Relaxed structures from a DFT study of interstitial Ru in PbTiO3 (P4mm)

They can include metastable forms and reference structures, such as a clean host or a free molecule. Learned potentials proposed many of the starting structures, and made any amorphous part.

A periodic cell (O36Pb12RuTi12, charge +4, net moment 2 μB), relaxed in HSE06:
61
Lattice="7.6846 -3.8423 4.4826 3.8423 7.6846 -4.4826 -3.8423 7.6846 4.4826" pbc="T T T"
O 3.798 6.195 -2.655
Ru 4.665 7.665 -1.704
O 5.78 6.162 -0.966
O 1.905 2.092 -0.454
O 1.819 5.819 -0.547
O 1.835 9.618 -0.495
Pb 3.989 4.075 -0.004
Pb 7.7 3.907 0.132
Pb 7.704 7.688 0.136
Pb -0.059 11.409 0.087
Pb -0.057 7.676 0.23
Pb 3.639 7.706 0.639
O 2.044 0.01 1.253
O 3.897 2.032 1.542
O 5.72 0.006 1.638
O 7.656 1.899 1.671
Ti 2.107 2.049 1.683
O 1.826 3.843 1.745
O 5.787 3.928 1.685
O 9.364 3.893 1.744
Ti 2.155 13.352 1.721
O -0.031 1.556 1.768
O -0.021 5.783 1.824
O 3.805 5.751 1.758
O 7.64 5.9 1.767
O 5.642 7.704 1.818
O -0.025 9.593 1.821
O 3.813 9.659 1.765
O 1.797 11.559 1.766
O 1.901 7.697 1.911
Ti 5.802 1.969 2.091
Ti 9.532 2.012 2.207
Ti 1.879 9.702 2.239
Ti -1.919 5.7 2.327
Ti 1.877 5.697 2.256
Ti 9.551 5.747 2.255
Ti 5.798 5.771 2.267
Ti 5.81 9.604 2.264
Ti -1.9 9.679 2.279
O 1.892 1.456 3.48
O 5.768 -1.929 3.788
O 5.804 1.925 3.825
O 1.936 5.668 3.971
O 5.82 5.735 3.999
O 1.906 9.711 3.953
O 5.784 9.69 3.985
O -1.931 5.602 4.071
Pb 0.245 7.718 4.38
Pb 7.551 0.164 4.538
Pb 0.205 3.647 4.48
Pb 3.989 3.825 4.721
Pb 3.933 7.71 4.654
O 0.089 5.626 6.027
O 2.012 3.768 6.151
O 3.899 5.801 6.22
O 5.834 7.755 6.25
O 5.881 -0.039 6.257
O 3.87 1.814 6.309
O 5.713 3.827 6.401
Ti 1.981 5.786 6.543
Pb 3.679 3.943 8.754

A periodic cell (O36Pb12RuTi12, charge +3, net moment 1 μB), relaxed in HSE06:
61
Lattice="7.6846 -3.8423 4.4826 3.8423 7.6846 -4.4826 -3.8423 7.6846 4.4826" pbc="T T T"
O 3.821 6.106 -2.701
Ru 4.673 7.705 -1.689
O 5.765 6.166 -0.951
O 1.822 5.803 -0.582
O 1.907 2.093 -0.512
O 1.825 9.62 -0.528
Pb 3.932 4.032 0.022
Pb 3.993 11.358 0.026
Pb 7.693 3.904 0.121
Pb 7.69 7.685 0.123
Pb -0.049 11.422 0.081
Pb -0.064 7.67 0.211
Pb 3.616 7.694 0.596
O 2.025 0.016 1.187
O 3.906 1.999 1.54
O 5.745 0.01 1.623
O 7.67 1.922 1.642
O 1.865 3.84 1.696
O 5.777 3.924 1.673
O 9.421 3.893 1.676
O 7.643 5.873 1.734
O 1.832 11.562 1.725
Ti 2.09 13.401 1.747
O -0.019 1.634 1.781
Ti 2.088 2.001 1.762
O -0.017 5.765 1.787
O 3.803 5.757 1.758
O 5.661 7.697 1.798
O -0.02 9.607 1.786
O 3.807 9.641 1.761
O 1.891 7.693 1.897
Ti 5.805 1.966 2.076
Ti 9.578 2.004 2.172
Ti 1.872 5.682 2.244
Ti 5.793 5.773 2.244
Ti 9.566 5.752 2.224
Ti 5.797 9.598 2.235
Ti -1.912 9.668 2.24
Ti 1.871 9.706 2.228
Ti -1.923 5.7 2.28
O 1.914 1.565 3.542
O 5.756 -1.907 3.781
O 5.816 1.927 3.81
O 1.903 9.724 3.939
O -1.926 5.594 4.009
O 1.927 5.647 3.956
O 5.818 5.733 3.973
O 5.778 9.663 3.954
Pb 0.214 7.717 4.395
Pb 7.582 0.14 4.525
Pb 3.918 7.716 4.642
Pb 3.95 3.825 4.705
O 0.064 5.683 6.023
O 5.859 -0.039 6.218
O 1.98 3.779 6.15
O 3.883 5.787 6.19
O 5.811 7.748 6.213
O 3.861 1.834 6.271
O 5.73 3.825 6.348
Ti 1.956 5.782 6.538
Pb 3.696 3.912 8.818

A periodic cell (O36Pb12RuTi12, charge +6), relaxed in HSE06:
61
Lattice="7.6846 -3.8423 4.4826 3.8423 7.6846 -4.4826 -3.8423 7.6846 4.4826" pbc="T T T"
O 3.818 5.746 -2.762
O 6.178 6.273 -1.104
O 1.885 5.664 -0.557
O 1.901 9.608 -0.589
O 1.962 2.087 -0.474
Pb 11.271 3.83 0.039
Pb 3.821 3.894 -0.004
Pb 3.932 7.688 -0.04
Pb 7.587 3.834 0.129
Pb -0.022 7.718 0.136
Pb 7.667 7.743 0.66
O 2.024 0.021 1.311
O 3.875 9.555 1.524
O 3.921 1.673 1.574
O 3.881 5.823 1.552
O 1.867 7.688 1.616
O 2.033 11.548 1.598
Ti 1.78 13.357 1.633
O -0.03 1.895 1.729
O 2.016 3.83 1.689
O 7.604 5.799 1.735
O 5.775 7.699 1.708
O -0.049 9.636 1.727
Ti 1.832 2.005 1.787
O 9.499 3.789 1.758
O 5.654 3.853 1.814
O -0.05 5.749 1.772
O 7.536 1.811 1.86
Ti 1.982 5.8 2.048
Ti 1.968 9.588 2.002
Ti 9.488 1.879 2.207
Ti 5.654 5.729 2.236
Ti 9.577 5.674 2.18
Ti -1.9 5.853 2.248
Ti 5.639 9.643 2.219
O 5.406 -0.026 2.397
Ti 5.733 2.034 2.357
Ru 3.505 -0.107 2.542
O 2.285 1.41 3.473
O 1.979 9.545 3.721
O 2.01 5.857 3.76
Pb 0.167 7.779 3.939
O 5.552 9.664 3.947
O 5.687 -2.198 4.024
O -1.884 5.687 4.011
O 5.591 5.796 3.965
O 5.692 2.108 4.096
Pb 0.041 3.816 4.443
Pb 7.538 0.128 4.561
Pb 3.832 3.859 4.636
Pb 7.516 7.536 4.556
Pb 3.835 7.681 4.584
O 0.149 5.994 5.965
O 5.695 0.001 6.191
O 1.841 3.825 6.198
O 5.721 7.691 6.176
O 3.788 1.919 6.27
O 3.756 5.848 6.345
O 5.701 3.884 6.412
Ti 5.711 5.837 6.745
Ti 1.948 5.639 6.771

A periodic cell (O36Pb12RuTi12, charge +5, net moment 3 μB), relaxed in HSE06:
61
Lattice="7.6846 -3.8423 4.4826 3.8423 7.6846 -4.4826 -3.8423 7.6846 4.4826" pbc="T T T"
O 3.966 5.85 -3.04
O 5.587 7.659 -2.387
Ti 5.865 5.626 -2.318
Ru 3.656 7.493 -2.109
O 2.452 6.277 -1.169
O 1.87 1.853 -0.667
O 5.719 5.549 -0.592
O 1.782 9.629 -0.649
Pb 7.509 3.905 0.035
Pb 0.106 11.409 -0.015
Pb 3.814 3.884 0.122
Pb 0.077 7.685 0.076
Pb 7.61 7.761 0.14
Pb 3.887 11.471 0.161
Pb 3.894 7.741 0.569
O 9.678 3.957 1.452
O 5.772 0.018 1.647
Ti 9.461 1.79 1.626
O 7.669 1.939 1.727
O 5.695 3.815 1.717
O 7.632 5.747 1.686
O 0.061 5.791 1.652
O 0.013 9.56 1.668
O 1.903 11.48 1.677
O 3.78 1.845 1.791
O 1.858 3.832 1.827
O 3.802 5.773 1.764
O 1.966 7.681 1.767
O 5.741 7.678 1.834
O 3.856 9.615 1.836
O 0 1.727 2.007
Ti 9.481 5.867 2.104
Ti 5.706 1.901 2.169
Ti 5.752 5.687 2.229
Ti -1.831 5.758 2.155
Ti 1.856 9.606 2.222
Ti 1.982 2.015 2.338
Ti 1.869 5.72 2.272
Ti 5.792 9.633 2.304
O 5.922 -1.773 3.887
O 5.765 1.835 3.895
O 5.807 5.69 3.947
O -1.782 5.769 3.868
O 1.804 9.652 3.945
O 1.858 5.771 4.002
O 2.016 2.02 4.068
O 5.762 9.595 4.079
Pb 7.602 0.041 4.499
Pb 3.698 7.532 4.523
Pb 3.879 3.808 4.634
Pb -0.005 7.714 4.587
O 5.848 -0.006 6.142
O 5.731 3.816 6.218
O 3.848 5.756 6.168
O 5.799 7.683 6.175
O 0 5.783 6.269
O 3.843 1.883 6.35
O 1.961 3.836 6.399
Ti 1.926 5.827 6.648
Ti 5.806 5.751 6.568
Pb 3.92 3.939 8.306

A periodic cell (O36Pb12RuTi12, charge +6, net moment 2 μB), relaxed in DD-RSH-CAM:
61
Lattice="7.6846 -3.8423 4.4826 3.8423 7.6846 -4.4826 -3.8423 7.6846 4.4826" pbc="T T T"
O 3.825 5.722 -2.774
O 6.222 6.249 -1.141
O 1.909 5.682 -0.56
O 1.925 9.597 -0.618
O 1.962 2.065 -0.448
O 9.506 5.457 -0.439
Pb 11.259 3.788 0.029
Pb 3.829 3.898 0.005
Pb 3.906 7.678 -0.02
Pb 7.598 3.837 0.125
Pb -0.036 7.727 0.145
Pb 7.653 7.71 0.683
O 1.996 0.007 1.31
O 3.994 1.607 1.517
O 3.881 9.556 1.526
O 2.021 3.818 1.642
O 3.876 5.817 1.558
O 1.875 7.687 1.595
O 2.043 11.552 1.571
Ti 1.798 13.374 1.639
O -0.032 1.906 1.705
Ti 1.794 1.999 1.673
O 7.599 5.793 1.738
O 5.771 7.694 1.709
O -0.061 9.634 1.733
O 9.518 3.781 1.763
O 5.646 3.853 1.815
O -0.068 5.768 1.756
O 7.552 1.82 1.884
Ti 1.971 5.785 2.019
Ti 1.97 9.592 1.991
Ti 9.51 1.88 2.215
Ti 5.64 5.725 2.238
Ti 9.582 5.664 2.163
Ti -1.913 5.852 2.249
Ti 5.634 9.647 2.225
Ti 5.761 2.044 2.363
Ru 3.502 -0.009 2.55
O 5.437 -0.004 2.624
O 2.357 1.424 3.366
O 1.989 5.848 3.718
O 1.99 9.539 3.691
Pb 0.186 7.732 3.931
O 5.541 9.628 3.944
O -1.874 5.689 3.999
O 5.562 5.803 3.956
O 5.688 2.172 4.091
Pb 7.484 0.163 4.544
Pb 0.033 3.809 4.463
Pb 7.516 7.536 4.591
Pb 3.851 7.676 4.605
Pb 3.834 3.858 4.662
O 0.156 6.089 5.974
O 5.684 0.004 6.173
O 1.822 3.84 6.249
O 5.711 7.676 6.199
O 3.776 1.903 6.262
O 5.681 3.889 6.42
O 3.743 5.85 6.385
Ti 1.93 5.668 6.812
Ti 5.7 5.826 6.768

A periodic cell (O36Pb12RuTi12, charge +5, net moment 1 μB), relaxed in DD-RSH-CAM:
61
Lattice="7.6846 -3.8423 4.4826 3.8423 7.6846 -4.4826 -3.8423 7.6846 4.4826" pbc="T T T"
O 3.813 5.735 -2.797
O 6.116 6.254 -1.116
O 1.898 5.68 -0.572
O 1.931 9.587 -0.597
O 1.955 2.073 -0.485
Pb 11.262 3.813 0.027
Pb 3.838 3.882 0.041
Pb 3.934 7.678 -0.008
Pb -0.039 7.714 0.145
Pb 7.601 3.842 0.156
Pb 7.71 7.711 0.623
O 1.999 0.011 1.271
O 3.885 9.559 1.547
O 3.941 1.683 1.553
O 1.991 3.827 1.639
O 3.878 5.812 1.578
O 1.869 7.688 1.616
O 2.018 11.551 1.577
O -0.035 1.893 1.69
Ti 1.807 1.991 1.721
O -0.053 5.773 1.748
O 5.794 7.691 1.721
O -0.052 9.633 1.721
Ti 1.797 13.384 1.678
O 9.517 3.788 1.753
O 5.666 3.855 1.809
O 7.617 5.795 1.76
O 7.553 1.829 1.853
Ti 1.971 5.79 2.034
Ti 1.969 9.594 1.995
Ti 9.513 1.883 2.202
Ti 5.665 5.735 2.242
Ti 9.584 5.681 2.181
Ti -1.915 5.828 2.247
Ti 5.658 9.629 2.228
Ti 5.739 2.014 2.349
O 5.439 -0.006 2.42
Ru 3.468 -0.028 2.544
O 2.255 1.414 3.393
O 1.981 5.846 3.735
O 1.977 9.544 3.7
O 5.557 9.624 3.945
O 5.676 -2.184 4.029
O -1.864 5.698 3.985
O 5.584 5.801 3.96
Pb 0.17 7.748 3.966
O 5.7 2.123 4.076
Pb 0.037 3.831 4.504
Pb 7.512 0.15 4.564
Pb 7.536 7.552 4.584
Pb 3.848 7.68 4.617
Pb 3.845 3.856 4.684
O 0.128 6.011 6.007
O 5.706 0 6.217
O 1.849 3.831 6.241
O 5.715 7.681 6.181
O 3.793 1.899 6.274
O 5.699 3.885 6.399
O 3.748 5.838 6.351
Ti 5.704 5.825 6.743
Ti 1.917 5.685 6.795

A periodic cell (O36Pb12RuTi12, charge +4, net moment 4 μB), relaxed in DD-RSH-CAM:
61
Lattice="7.6846 -3.8423 4.4826 3.8423 7.6846 -4.4826 -3.8423 7.6846 4.4826" pbc="T T T"
O 3.839 5.798 -2.609
Ru 3.846 7.686 -2.591
Ti 5.908 5.621 -2.29
O 1.898 1.897 -0.623
O 5.905 5.607 -0.583
O 1.792 5.63 -0.541
O 1.781 9.734 -0.548
Pb 0.001 3.843 0.115
Pb 7.65 3.822 0.104
Pb 3.885 3.859 0.13
Pb -0.012 7.682 0.139
Pb 7.673 7.707 0.101
Pb -0.024 11.518 0.082
Pb 3.869 11.506 0.093
Pb 3.829 7.652 0.352
O 5.746 7.665 1.637
O 3.834 9.586 1.616
O 5.773 0.026 1.662
O 3.855 1.905 1.735
O 7.676 1.92 1.725
O 5.754 3.829 1.722
O 0.009 5.768 1.73
O 3.839 5.778 1.675
O 7.673 5.754 1.718
O 1.944 7.683 1.67
O 0.003 9.599 1.709
O 1.929 11.52 1.693
O 1.921 3.851 1.772
O 1.89 0.002 1.874
O 0.001 1.889 1.889
O 9.639 3.843 1.884
Ti 1.89 9.611 2.127
Ti 5.745 9.583 2.066
Ti 9.461 1.783 2.239
Ti 5.772 1.921 2.189
Ti 2.07 2.059 2.246
Ti 5.769 5.724 2.16
Ti 1.892 5.768 2.17
Ti 9.456 5.895 2.233
O 5.796 -1.936 3.817
O 1.939 9.608 3.84
O 5.804 9.648 3.779
O 5.793 1.885 3.903
O -1.96 5.805 3.853
O 1.929 5.827 3.886
O 5.787 5.785 3.87
O 2.044 2.013 3.956
Pb 3.881 3.882 4.532
Pb 0.028 7.717 4.556
Pb 3.801 7.672 4.573
O 5.756 0.001 6.205
O 3.851 1.962 6.216
O 5.718 3.849 6.235
O 1.967 3.859 6.205
O 3.85 5.735 6.216
O 0.007 5.779 6.152
O 5.764 7.687 6.194
Ti 5.813 1.906 6.625
Ti 1.906 5.833 6.587
Ti 5.812 5.793 6.632
Pb 3.789 3.831 7.983

A periodic cell (O36Pb12RuTi12, charge +3, net moment 3 μB), relaxed in DD-RSH-CAM:
61
Lattice="7.6846 -3.8423 4.4826 3.8423 7.6846 -4.4826 -3.8423 7.6846 4.4826" pbc="T T T"
O 3.845 5.689 -2.621
Ru 3.847 7.686 -2.616
Ti 5.856 5.625 -2.272
O 1.886 1.896 -0.649
O 5.89 5.618 -0.565
O 1.822 5.634 -0.543
O 1.815 9.723 -0.542
Pb 0.01 3.8 0.132
Pb 7.663 3.825 0.133
Pb 0.002 7.682 0.135
Pb 7.677 7.688 0.112
Pb 3.852 11.505 0.106
Pb -0.015 11.571 0.104
Pb 3.873 3.86 0.151
Pb 3.831 7.645 0.319
O 5.768 7.665 1.646
O 3.838 9.576 1.634
O 5.767 0.025 1.659
O 3.841 1.909 1.738
O 7.687 1.918 1.722
O 5.762 3.83 1.723
O 7.693 5.748 1.718
O 0.01 5.759 1.727
O 3.848 5.779 1.698
O 1.936 7.68 1.678
O 0.006 9.606 1.71
O 1.953 11.511 1.703
O 1.946 3.861 1.771
O 1.9 0.006 1.87
O 0.007 1.996 1.875
O 9.633 3.841 1.874
Ti 1.895 9.605 2.137
Ti 5.746 9.583 2.057
Ti 9.506 1.788 2.239
Ti 5.77 1.922 2.185
Ti 5.782 5.732 2.165
Ti 1.896 5.773 2.18
Ti 9.507 5.89 2.241
Ti 2.02 2.053 2.259
O 5.8 -1.942 3.796
O -1.97 5.811 3.834
O 1.938 9.604 3.849
O 5.82 9.651 3.773
O 5.783 1.898 3.895
O 1.921 5.821 3.895
O 5.79 5.773 3.874
O 2.02 2.01 3.969
Pb 3.877 3.876 4.531
Pb -0.013 7.723 4.591
Pb 3.8 7.686 4.588
O 5.735 0.011 6.193
O 3.85 1.977 6.193
O 5.734 3.85 6.204
O 1.948 3.858 6.191
O 3.842 5.725 6.192
O -0.013 5.786 6.154
O 5.743 7.677 6.174
Ti 5.809 1.911 6.605
Ti 1.888 5.825 6.564
Ti 5.809 5.788 6.605
Pb 3.775 3.842 8.02

A periodic cell (O36Pb12RuTi12, charge +2), relaxed in DD-RSH-CAM:
61
Lattice="7.6846 -3.8423 4.4826 3.8423 7.6846 -4.4826 -3.8423 7.6846 4.4826" pbc="T T T"
Pb 3.826 7.67 -4.383
O 3.833 5.748 -2.857
Ti 5.764 5.701 -2.438
O 5.765 5.607 -0.665
O 1.925 5.877 -0.661
O 1.925 9.448 -0.652
O 1.885 1.954 -0.562
Ru 5.773 7.685 -0.65
Pb 0.109 3.857 0.123
Pb 3.873 3.888 0.117
Pb 7.666 3.87 0.077
Pb -0.06 11.512 0.095
Pb 3.87 11.473 0.133
Pb 3.36 7.674 0.152
O 5.781 7.681 1.464
O 5.738 0.005 1.636
O 0.005 1.921 1.642
O 3.833 1.946 1.643
O 7.693 1.927 1.646
O 9.631 3.83 1.605
O 5.77 3.865 1.641
O 7.742 5.768 1.612
O 1.921 -0.003 1.738
O 1.901 3.871 1.699
O -0.015 5.78 1.732
O 3.792 5.8 1.665
O 1.858 7.686 1.666
O -0.03 9.6 1.718
O 3.794 9.561 1.665
O 1.906 11.497 1.687
Ti 5.777 5.801 2.032
Ti 5.776 1.932 2.05
Ti 9.605 1.92 2.094
Ti 1.931 1.961 2.074
Ti 9.623 5.689 2.108
Ti 5.771 9.558 2.051
Ti 1.894 5.726 2.204
Ti -1.904 5.817 2.228
Ti 1.88 9.653 2.189
O 5.804 5.874 3.734
O 5.757 -1.816 3.81
O 5.755 1.846 3.786
O 1.935 2.077 3.847
O 5.796 9.465 3.754
O 1.919 5.739 3.91
O -1.941 5.776 3.934
O 1.898 9.634 3.897
Pb 4.36 0.035 4.576
Pb 3.833 3.821 4.631
Pb 7.541 3.865 4.64
Pb 0.043 7.686 4.612
Pb 3.881 7.672 4.587
O 5.807 0.002 6.141
O 3.9 1.896 6.133
O -0.004 5.734 6.128
O 1.932 3.82 6.161
O 5.749 3.858 6.236
O 3.847 5.77 6.171
O 5.754 7.688 6.177
Ti 1.93 5.769 6.559
Ti 5.751 5.787 6.691

A periodic cell (O36Pb12RuTi12, charge +1, net moment 1 μB), relaxed in DD-RSH-CAM:
61
Lattice="7.6846 -3.8423 4.4826 3.8423 7.6846 -4.4826 -3.8423 7.6846 4.4826" pbc="T T T"
O 3.837 5.626 -2.598
Ru 3.84 7.682 -2.515
Ti 5.783 5.736 -2.254
O 1.846 1.875 -0.674
O 5.865 5.664 -0.551
O 1.825 5.664 -0.543
O 1.824 9.689 -0.535
Pb 0.011 7.684 0.145
Pb 7.704 7.656 0.135
Pb -0.003 11.548 0.138
Pb 3.815 11.539 0.133
Pb 0.026 3.818 0.165
Pb 3.85 3.836 0.188
Pb 7.676 3.837 0.159
Pb 3.827 7.657 0.285
O 5.761 7.683 1.648
O 3.843 9.591 1.642
O 5.751 0.006 1.666
O 3.858 1.946 1.72
O 7.673 1.882 1.689
O 1.953 3.849 1.743
O 5.784 3.841 1.727
O 0.004 5.753 1.718
O 3.853 5.777 1.69
O 7.687 5.791 1.698
O 1.929 7.683 1.67
O -0.003 9.617 1.702
O 1.953 11.526 1.688
O 2.053 0.005 1.885
O 0.006 2.049 1.9
O 9.468 3.839 1.893
Ti 5.762 9.603 2.034
Ti 1.904 9.631 2.13
Ti 5.777 1.918 2.175
Ti 9.572 1.889 2.237
Ti 1.91 5.754 2.165
Ti 5.797 5.752 2.151
Ti 9.581 5.782 2.244
Ti 1.953 1.944 2.266
O 5.828 -1.992 3.787
O -2.009 5.836 3.808
O 1.93 9.621 3.838
O 5.856 9.693 3.756
O 5.803 1.894 3.886
O 1.916 5.793 3.876
O 5.808 5.785 3.861
O 1.999 1.981 3.973
Pb 3.863 3.866 4.534
Pb -0.018 7.718 4.641
Pb 3.827 7.711 4.609
O 3.852 1.954 6.131
O 5.739 3.848 6.15
O 1.946 3.851 6.124
O 0 5.744 6.149
O 3.837 5.744 6.129
O 5.733 0.002 6.186
O 5.725 7.683 6.159
Ti 5.785 1.897 6.572
Ti 1.892 5.789 6.551
Ti 5.778 5.797 6.574
Pb 3.814 3.828 8.23

A periodic cell (O36Pb12RuTi12), relaxed in DD-RSH-CAM:
61
Lattice="7.6846 -3.8423 4.4826 3.8423 7.6846 -4.4826 -3.8423 7.6846 4.4826" pbc="T T T"
O 3.841 5.616 -2.608
Ru 3.834 7.672 -2.565
Ti 5.765 5.752 -2.243
O 1.872 1.901 -0.7
O 1.851 5.67 -0.545
O 5.841 5.686 -0.535
O 1.85 9.672 -0.53
Pb 7.707 7.655 0.147
Pb 3.813 11.544 0.147
Pb 0.013 11.552 0.14
Pb 0.032 3.825 0.167
Pb 3.84 3.831 0.211
Pb 7.676 3.847 0.169
Pb 0.015 7.686 0.151
Pb 3.825 7.662 0.244
O 5.742 0.008 1.646
O 3.852 1.948 1.727
O 7.676 1.878 1.684
O 1.939 3.84 1.746
O 5.794 3.838 1.731
O 0.003 5.734 1.696
O 7.692 5.781 1.702
O 1.89 7.685 1.731
O 5.785 7.683 1.698
O -0.001 9.636 1.686
O 3.839 9.614 1.706
O 1.948 11.534 1.699
O 3.849 5.749 1.752
O 2.052 0.003 1.865
O 0.002 2.046 1.88
O 9.46 3.836 1.885
Ti 5.76 9.604 2.057
Ti 5.779 1.915 2.164
Ti 9.595 1.904 2.23
Ti 1.913 5.76 2.181
Ti 5.793 5.762 2.167
Ti 9.598 5.763 2.245
Ti 1.911 9.631 2.151
Ti 1.928 1.925 2.269
O 5.815 -1.975 3.767
O -1.984 5.818 3.79
O 5.848 9.68 3.775
O 5.814 1.878 3.874
O 1.88 5.783 3.89
O 5.827 5.786 3.878
O 1.903 9.642 3.862
O 1.961 1.948 3.976
Pb 3.852 3.853 4.56
Pb -0.019 7.714 4.642
Pb 3.84 7.717 4.604
O 3.859 1.922 6.077
O 5.783 3.848 6.094
O 1.917 3.854 6.072
O 3.838 5.782 6.069
O 5.733 7.689 6.139
O 5.737 -0.008 6.177
O -0.007 5.75 6.151
Ti 1.894 5.782 6.532
Ti 5.779 5.8 6.545
Ti 5.78 1.897 6.556
Pb 3.836 3.855 8.303

A periodic cell (O36Pb12RuTi12, charge +2, net moment 2 μB), relaxed in DD-RSH-CAM:
61
Lattice="7.6846 -3.8423 4.4826 3.8423 7.6846 -4.4826 -3.8423 7.6846 4.4826" pbc="T T T"
O 3.831 5.637 -2.611
Ru 3.841 7.679 -2.542
Ti 5.799 5.702 -2.268
O 1.862 1.891 -0.67
O 5.868 5.649 -0.564
O 1.822 5.65 -0.556
O 1.828 9.695 -0.546
Pb 0.019 3.817 0.134
Pb 7.664 3.84 0.137
Pb 0.01 7.683 0.142
Pb 7.693 7.665 0.129
Pb 3.83 11.521 0.126
Pb 0.002 11.552 0.108
Pb 3.861 3.853 0.169
Pb 3.826 7.65 0.344
O 5.755 0.015 1.655
O 3.852 1.932 1.722
O 7.675 1.898 1.693
O 5.775 3.839 1.725
O 1.954 3.857 1.749
O 0.008 5.749 1.72
O 3.853 5.775 1.717
O 7.692 5.77 1.702
O 1.927 7.681 1.694
O 5.768 7.675 1.665
O 0.003 9.618 1.704
O 3.84 9.581 1.658
O 1.957 11.524 1.693
O 1.985 0.013 1.873
O 0.012 2.031 1.882
O 9.539 3.833 1.882
Ti 1.897 9.631 2.141
Ti 5.758 9.598 2.063
Ti 9.54 1.842 2.223
Ti 5.776 1.921 2.173
Ti 5.802 5.741 2.169
Ti 1.899 5.758 2.183
Ti 9.564 5.819 2.236
Ti 1.988 1.999 2.251
O 5.809 -1.963 3.789
O -1.993 5.819 3.817
O 5.844 9.671 3.778
O 5.796 1.897 3.885
O 1.911 5.798 3.895
O 5.809 5.772 3.879
O 1.929 9.623 3.851
O 2.01 1.997 3.959
Pb 3.867 3.863 4.542
Pb -0.012 7.721 4.613
Pb 3.814 7.7 4.606
O -0.012 5.766 6.146
O 5.732 0.001 6.183
O 3.851 1.965 6.162
O 5.741 3.846 6.181
O 1.941 3.853 6.161
O 3.836 5.73 6.16
O 5.726 7.679 6.154
Ti 5.796 1.896 6.586
Ti 1.882 5.804 6.555
Ti 5.792 5.796 6.58
Pb 3.813 3.847 8.096

A periodic cell (O36Pb12RuTi12, charge +4), relaxed in DD-RSH-CAM:
61
Lattice="7.6846 -3.8423 4.4826 3.8423 7.6846 -4.4826 -3.8423 7.6846 4.4826" pbc="T T T"
O 3.797 5.925 -2.852
O 2.251 7.713 -2.283
Ti 1.919 5.753 -2.236
Ru 4.274 7.699 -1.899
O 5.527 6.295 -1.064
O 1.924 2.067 -0.51
O 1.879 5.625 -0.518
O 1.874 9.798 -0.5
Pb 3.949 11.379 0.037
Pb 7.639 3.798 0.078
Pb 3.881 4.014 0.065
Pb 7.627 7.683 0.124
Pb -0.031 11.462 0.105
Pb -0.019 7.661 0.243
Pb 3.712 7.663 0.61
O 1.859 0.021 1.193
O 5.846 0.049 1.637
O -0.05 1.777 1.606
O 3.884 1.922 1.624
O 7.762 2.07 1.689
O 5.758 3.908 1.658
O 3.841 9.595 1.731
O 1.925 11.562 1.737
Ti 2.037 13.417 1.729
Ti 2.04 1.996 1.756
O 1.916 3.839 1.751
O 7.724 5.724 1.753
O -0.01 5.751 1.799
O 3.837 5.777 1.781
O 5.732 7.659 1.755
O 0.003 9.631 1.797
O 1.898 7.694 1.869
Ti 5.797 1.971 2.101
Ti 5.795 9.629 2.216
Ti -1.886 9.659 2.239
Ti 1.89 9.692 2.209
Ti -1.912 5.714 2.27
Ti 1.879 5.7 2.255
Ti 5.822 5.727 2.257
Ti 9.575 5.834 2.266
O 1.662 1.429 3.431
O 5.756 -1.955 3.745
O 5.821 1.944 3.811
O 1.984 9.731 3.92
O 5.74 9.746 3.915
O -1.917 5.617 3.999
O 1.932 5.717 3.961
O 5.83 5.698 3.965
Pb 0.212 7.725 4.451
Pb 7.568 0.114 4.551
Pb 3.959 3.854 4.697
Pb 3.918 7.692 4.662
O 1.948 3.797 6.144
O 0.034 5.807 6.068
O 5.799 0.002 6.216
O 3.893 5.742 6.201
O 5.772 7.705 6.23
O 3.849 1.88 6.258
O 5.757 3.827 6.343
Ti 1.934 5.787 6.522
Pb 3.745 3.969 8.602

A periodic cell (O36Pb12RuTi12, charge +4, net moment 2 μB), relaxed in DD-RSH-CAM:
61
Lattice="7.6846 -3.8423 4.4826 3.8423 7.6846 -4.4826 -3.8423 7.6846 4.4826" pbc="T T T"
O 3.791 6.194 -2.638
Ru 4.664 7.665 -1.716
O 5.781 6.175 -1.019
O 1.803 5.828 -0.561
O 1.829 9.614 -0.504
O 1.906 2.085 -0.449
Pb 3.996 4.079 0.014
Pb -0.056 11.395 0.111
Pb 7.696 3.91 0.155
Pb -0.052 7.676 0.248
Pb 7.699 7.685 0.157
Pb 3.641 7.71 0.652
O 2.03 0.005 1.24
O 3.901 2.024 1.53
O 5.734 0.004 1.63
Ti 2.107 2.047 1.647
O 7.655 1.911 1.666
O 1.853 3.844 1.733
O 5.778 3.931 1.69
O 9.365 3.897 1.737
O 1.83 11.552 1.746
Ti 2.161 13.35 1.693
O -0.041 1.572 1.772
O -0.025 5.774 1.829
O 3.808 5.771 1.763
O 7.639 5.894 1.767
O 5.655 7.705 1.811
O -0.03 9.607 1.826
O 3.817 9.639 1.775
O 1.902 7.696 1.904
Ti 5.798 1.968 2.084
Ti 9.53 2.018 2.206
Ti 1.876 9.703 2.237
Ti -1.92 5.7 2.345
Ti 1.876 5.69 2.254
Ti 9.551 5.747 2.259
Ti 5.801 5.773 2.267
Ti 5.815 9.601 2.272
Ti -1.903 9.68 2.289
O 1.883 1.436 3.427
O 5.762 -1.93 3.771
O 5.807 1.917 3.805
O 1.9 9.715 3.941
O 1.935 5.661 3.958
O 5.825 5.741 3.987
O 5.776 9.686 3.98
O -1.924 5.598 4.079
Pb 0.253 7.719 4.396
Pb 0.216 3.647 4.497
Pb 7.543 0.181 4.558
Pb 3.993 3.824 4.745
Pb 3.937 7.711 4.681
O 0.097 5.634 6.011
O 2.003 3.763 6.159
O 3.901 5.787 6.225
O 5.862 -0.03 6.266
O 3.875 1.827 6.326
O 5.817 7.748 6.261
O 5.724 3.827 6.4
Ti 1.978 5.785 6.538
Pb 3.664 3.948 8.79
